Relaxed structures: Ba3SrMg4

A uniaxial stress strained Ba3SrMg4 along [001]. Positive strain is tensile. The atoms and the rest of the lattice relaxed, so that the only stress is the imposed one.

Ba3SrMg4 (P4/mmm), relaxed in PBEsol (VASP):
{"group": "P4/mmm", "cell": {"a": 4.254, "c": 16.866}, "sites": [["Ba", "1a", 0, 0, 0], ["Ba", "2g", 0, 0, 0.2559], ["Mg", "2h", 0.5, 0.5, 0.1279], ["Mg", "2h", 0.5, 0.5, 0.3845], ["Sr", "1b", 0, 0, 0.5]]}

Ba3SrMg4 (P4/mmm), relaxed in LDA (SIESTA):
{"group": "P4/mmm", "cell": {"a": 4.175, "c": 16.61}, "sites": [["Ba", "1a", 0, 0, 0], ["Ba", "2g", 0, 0, 0.2549], ["Mg", "2h", 0.5, 0.5, 0.1274], ["Mg", "2h", 0.5, 0.5, 0.3827], ["Sr", "1b", 0, 0, 0.5]]}

Ba3SrMg4 (P4/mmm), -1.5% uniaxial strain along [001], relaxed in r2SCAN (VASP):
{"group": "P4/mmm", "cell": {"a": 4.389, "c": 16.73}, "sites": [["Ba", "1a", 0, 0, 0], ["Ba", "2g", 0, 0, 0.2568], ["Mg", "2h", 0.5, 0.5, 0.1275], ["Mg", "2h", 0.5, 0.5, 0.3884], ["Sr", "1b", 0, 0, 0.5]]}

Ba3SrMg4 (P4/mmm), -1.5% uniaxial strain along [001], relaxed in PBEsol (VASP):
{"group": "P4/mmm", "cell": {"a": 4.282, "c": 16.614}, "sites": [["Ba", "1a", 0, 0, 0], ["Ba", "2g", 0, 0, 0.2554], ["Mg", "2h", 0.5, 0.5, 0.1276], ["Mg", "2h", 0.5, 0.5, 0.3846], ["Sr", "1b", 0, 0, 0.5]]}

Ba3SrMg4 (P4/mmm), -1.5% uniaxial strain along [001], relaxed in LDA (SIESTA):
{"group": "P4/mmm", "cell": {"a": 4.198, "c": 16.367}, "sites": [["Ba", "1a", 0, 0, 0], ["Ba", "2g", 0, 0, 0.2549], ["Mg", "2h", 0.5, 0.5, 0.1275], ["Mg", "2h", 0.5, 0.5, 0.3834], ["Sr", "1b", 0, 0, 0.5]]}

Ba3SrMg4 (P4/mmm), +1.5% uniaxial strain along [001], relaxed in r2SCAN (VASP):
{"group": "P4/mmm", "cell": {"a": 4.342, "c": 17.239}, "sites": [["Ba", "1a", 0, 0, 0], ["Ba", "2g", 0, 0, 0.2576], ["Mg", "2h", 0.5, 0.5, 0.128], ["Mg", "2h", 0.5, 0.5, 0.3882], ["Sr", "1b", 0, 0, 0.5]]}

Ba3SrMg4 (P4/mmm), +1.5% uniaxial strain along [001], relaxed in PBEsol (VASP):
{"group": "P4/mmm", "cell": {"a": 4.224, "c": 17.12}, "sites": [["Ba", "1a", 0, 0, 0], ["Ba", "2g", 0, 0, 0.2562], ["Mg", "2h", 0.5, 0.5, 0.1279], ["Mg", "2h", 0.5, 0.5, 0.3843], ["Sr", "1b", 0, 0, 0.5]]}

Ba3SrMg4 (P4/mmm), +1.5% uniaxial strain along [001], relaxed in LDA (SIESTA):
{"group": "P4/mmm", "cell": {"a": 4.149, "c": 16.865}, "sites": [["Ba", "1a", 0, 0, 0], ["Ba", "2g", 0, 0, 0.2549], ["Mg", "2h", 0.5, 0.5, 0.1272], ["Mg", "2h", 0.5, 0.5, 0.3823], ["Sr", "1b", 0, 0, 0.5]]}

Ba3SrMg4 (P4/mmm), +3% uniaxial strain along [001], relaxed in r2SCAN (VASP):
{"group": "P4/mmm", "cell": {"a": 4.312, "c": 17.494}, "sites": [["Ba", "1a", 0, 0, 0], ["Ba", "2g", 0, 0, 0.2576], ["Mg", "2h", 0.5, 0.5, 0.128], ["Mg", "2h", 0.5, 0.5, 0.3877], ["Sr", "1b", 0, 0, 0.5]]}

Ba3SrMg4 (P4/mmm), +3% uniaxial strain along [001], relaxed in PBEsol (VASP):
{"group": "P4/mmm", "cell": {"a": 4.195, "c": 17.373}, "sites": [["Ba", "1a", 0, 0, 0], ["Ba", "2g", 0, 0, 0.2562], ["Mg", "2h", 0.5, 0.5, 0.1277], ["Mg", "2h", 0.5, 0.5, 0.384], ["Sr", "1b", 0, 0, 0.5]]}

Ba3SrMg4 (P4/mmm), +3% uniaxial strain along [001], relaxed in LDA (SIESTA):
{"group": "P4/mmm", "cell": {"a": 4.124, "c": 17.114}, "sites": [["Ba", "1a", 0, 0, 0], ["Ba", "2g", 0, 0, 0.2549], ["Mg", "2h", 0.5, 0.5, 0.1271], ["Mg", "2h", 0.5, 0.5, 0.3821], ["Sr", "1b", 0, 0, 0.5]]}

Ba3SrMg4 (P4/mmm), +3% uniaxial strain along [001], other dimensions held, relaxed in r2SCAN (VASP):
{"group": "P4/mmm", "cell": {"a": 4.369, "c": 17.494}, "sites": [["Ba", "1a", 0, 0, 0], ["Ba", "2g", 0, 0, 0.2578], ["Mg", "2h", 0.5, 0.5, 0.1281], ["Mg", "2h", 0.5, 0.5, 0.3883], ["Sr", "1b", 0, 0, 0.5]]}

Ba3SrMg4 (P4/mmm), +3% uniaxial strain along [001], other dimensions held, relaxed in PBEsol (VASP):
{"group": "P4/mmm", "cell": {"a": 4.254, "c": 17.373}, "sites": [["Ba", "1a", 0, 0, 0], ["Ba", "2g", 0, 0, 0.2564], ["Mg", "2h", 0.5, 0.5, 0.1279], ["Mg", "2h", 0.5, 0.5, 0.3845], ["Sr", "1b", 0, 0, 0.5]]}

Ba3SrMg4 (P4/mmm), +3% uniaxial strain along [001], other dimensions held, relaxed in LDA (SIESTA):
{"group": "P4/mmm", "cell": {"a": 4.174, "c": 17.114}, "sites": [["Ba", "1a", 0, 0, 0], ["Ba", "2g", 0, 0, 0.2549], ["Mg", "2h", 0.5, 0.5, 0.1271], ["Mg", "2h", 0.5, 0.5, 0.3819], ["Sr", "1b", 0, 0, 0.5]]}
